Relaxed structures: SnSi3

One point defect at a time was put into SnSi3: Sn-on-Si antisite (next to 4 Si); Si interstitial; O interstitial. The perfect cell has 32 atoms. Its lattice was held, and the atoms relaxed.

A neutral Si interstitial in SnSi3 (P-4m2), 32-atom cell, spin-polarized, relaxed in PBEsol (VASP):
{"group": "I-42m", "cell": {"a": 11.389, "c": 11.462}, "sites": [["Si", "2b", 0, 0, 0.5], ["Si", "4d", 0, 0.5, 0.25], ["Si", "4e", 0, 0, 0.2546], ["Si", "8i", 0.1228, 0.1228, 0.1395], ["Si", "8i", 0.1292, 0.1292, 0.6415], ["Si", "8i", 0.2453, 0.2453, 0.2516], ["Si", "16j", 0.1239, 0.3735, 0.8607], ["Sn", "8f", 0, 0.2484, 0], ["Sn", "8g", 0, 0.2556, 0.5]]}

A neutral O interstitial in SnSi3 (P-4m2), 32-atom cell, relaxed in PBEsol (VASP):
33
Lattice="0 -5.7308 8.053 -8.053 -5.7308 0 0 -5.7308 -8.053" pbc="T T T"
Si -2.006 -5.748 -6.056
Si -8.046 -12.769 -6.044
Si -6.044 -11.473 -5.989
Si -6.044 -10.162 -4.031
Sn -4.025 -8.599 -4.044
Sn -0.078 -8.496 -3.952
Si -2.001 -4.45 -4.035
Si -6.042 -11.465 -2.069
Si -4.014 -12.727 -2.009
Si -4.033 -7.02 -2.016
Si -0.043 -6.952 -1.968
Si -2.043 -5.703 -2
Si -6.039 -5.726 -1.841
Si -6.039 -10.191 -0.101
Sn -0.047 -8.677 -0.08
Si -2.049 -10.208 -0.02
Sn -4.034 -8.606 -0.007
Si -2.019 -4.446 -0.002
Sn -4.014 -2.895 -0.04
Sn -0.001 -2.886 -0.011
Si -6.04 -4.437 0.108
Si -6.07 -11.692 1.722
Si -0.069 -7.135 1.903
Si -3.988 -12.808 1.953
Si -4.036 -7.03 2.013
Si -2.015 -5.75 1.993
O -6.235 -10.872 3.122
Sn -8.049 -14.314 4.009
Si -2.004 -4.45 4.016
Sn -3.971 -8.555 4.057
Si -6.068 -9.918 4.442
Si 0 -7.015 6.043
Si -2.015 -5.732 6.034
